Relaxed structures: RuCoNi2Si8

In RuCoNi2Si8, one Ni atom in 4 (site 2 of 2) was replaced by Al, Cu or Zn. All runs used one cell of 24 atoms, in which the atoms and the lattice relaxed.

RuCoNi2Si8 (P2/m), relaxed in PBE (VASP):
{"group": "P2/m", "cell": {"a": 6.75, "b": 3.837, "c": 6.75, "beta": 110.18}, "sites": [["Co", "1a", 0, 0, 0], ["Ni", "1f", 0, 0.5, 0.5], ["Ni", "1g", 0.5, 0, 0.5], ["Ru", "1e", 0.5, 0.5, 0], ["Si", "2m", 0.123, 0, 0.3689], ["Si", "2m", 0.3634, 0, 0.1288], ["Si", "2n", 0.1158, 0.5, 0.877], ["Si", "2n", 0.373, 0.5, 0.6187]]}

RuCoNi2Si8 (P2/m), relaxed in rSCAN (VASP):
{"group": "P2/m", "cell": {"a": 6.686, "b": 3.799, "c": 6.69, "beta": 110.2}, "sites": [["Co", "1a", 0, 0, 0], ["Ni", "1f", 0, 0.5, 0.5], ["Ni", "1g", 0.5, 0, 0.5], ["Ru", "1e", 0.5, 0.5, 0], ["Si", "2m", 0.1227, 0, 0.369], ["Si", "2m", 0.3628, 0, 0.1297], ["Si", "2n", 0.1151, 0.5, 0.8766], ["Si", "2n", 0.3727, 0.5, 0.618]]}

Al substituting for Ni (site 2 of 2) in RuCoNi2Si8 (P2/m), 1 in 4, relaxed in PBE (VASP):
{"group": "C2/m", "cell": {"a": 13.424, "b": 7.857, "c": 7.903, "beta": 125.18}, "sites": [["Al", "2c", 0, 0, 0.5], ["Co", "2a", 0, 0, 0], ["Co", "2b", 0, 0.5, 0], ["Ni", "2d", 0, 0.5, 0.5], ["Ni", "4e", 0.25, 0.25, 0], ["Ru", "4f", 0.25, 0.25, 0.5], ["Si", "4i", 0.1183, 0.5, 0.36], ["Si", "4i", 0.1222, 0.5, 0.8782], ["Si", "4i", 0.1248, 0, 0.3519], ["Si", "4i", 0.1281, 0, 0.8945], ["Si", "8j", 0.1192, 0.2523, 0.1185], ["Si", "8j", 0.1298, 0.2658, 0.636]]}

Cu substituting for Ni (site 2 of 2) in RuCoNi2Si8 (P2/m), 1 in 4, relaxed in PBE (VASP):
{"group": "C2/m", "cell": {"a": 13.493, "b": 7.732, "c": 7.792, "beta": 125.09}, "sites": [["Co", "2a", 0, 0, 0], ["Co", "2b", 0, 0.5, 0], ["Cu", "2c", 0, 0, 0.5], ["Ni", "2d", 0, 0.5, 0.5], ["Ni", "4e", 0.25, 0.25, 0], ["Ru", "4f", 0.25, 0.25, 0.5], ["Si", "4i", 0.1176, 0.5, 0.3622], ["Si", "4i", 0.1203, 0, 0.3592], ["Si", "4i", 0.1223, 0.5, 0.8777], ["Si", "4i", 0.1249, 0, 0.8843], ["Si", "8j", 0.1195, 0.2509, 0.117], ["Si", "8j", 0.1256, 0.2555, 0.6297]]}

Zn substituting for Ni (site 2 of 2) in RuCoNi2Si8 (P2/m), 1 in 4, relaxed in PBE (VASP):
{"group": "C2/m", "cell": {"a": 13.464, "b": 7.817, "c": 7.866, "beta": 125.31}, "sites": [["Co", "2a", 0, 0, 0], ["Co", "2b", 0, 0.5, 0], ["Ni", "2d", 0, 0.5, 0.5], ["Ni", "4e", 0.25, 0.25, 0], ["Ru", "4f", 0.25, 0.25, 0.5], ["Si", "4i", 0.1182, 0.5, 0.3612], ["Si", "4i", 0.1221, 0.5, 0.8785], ["Si", "4i", 0.1241, 0, 0.3546], ["Si", "4i", 0.1274, 0, 0.8927], ["Si", "8j", 0.1193, 0.252, 0.1178], ["Si", "8j", 0.1286, 0.2627, 0.6331], ["Zn", "2c", 0, 0, 0.5]]}

Zn substituting for Ni (site 2 of 2) in RuCoNi2Si8 (P2/m), 1 in 4, relaxed in rSCAN (VASP):
{"group": "C2/m", "cell": {"a": 13.339, "b": 7.743, "c": 7.802, "beta": 125.28}, "sites": [["Co", "2a", 0, 0, 0], ["Co", "2b", 0, 0.5, 0], ["Ni", "2d", 0, 0.5, 0.5], ["Ni", "4e", 0.25, 0.25, 0], ["Ru", "4f", 0.25, 0.25, 0.5], ["Si", "4i", 0.1173, 0.5, 0.3601], ["Si", "4i", 0.1222, 0.5, 0.8787], ["Si", "4i", 0.1232, 0, 0.3533], ["Si", "4i", 0.1271, 0, 0.8921], ["Si", "8j", 0.1193, 0.252, 0.1175], ["Si", "8j", 0.1283, 0.2627, 0.6336], ["Zn", "2c", 0, 0, 0.5]]}
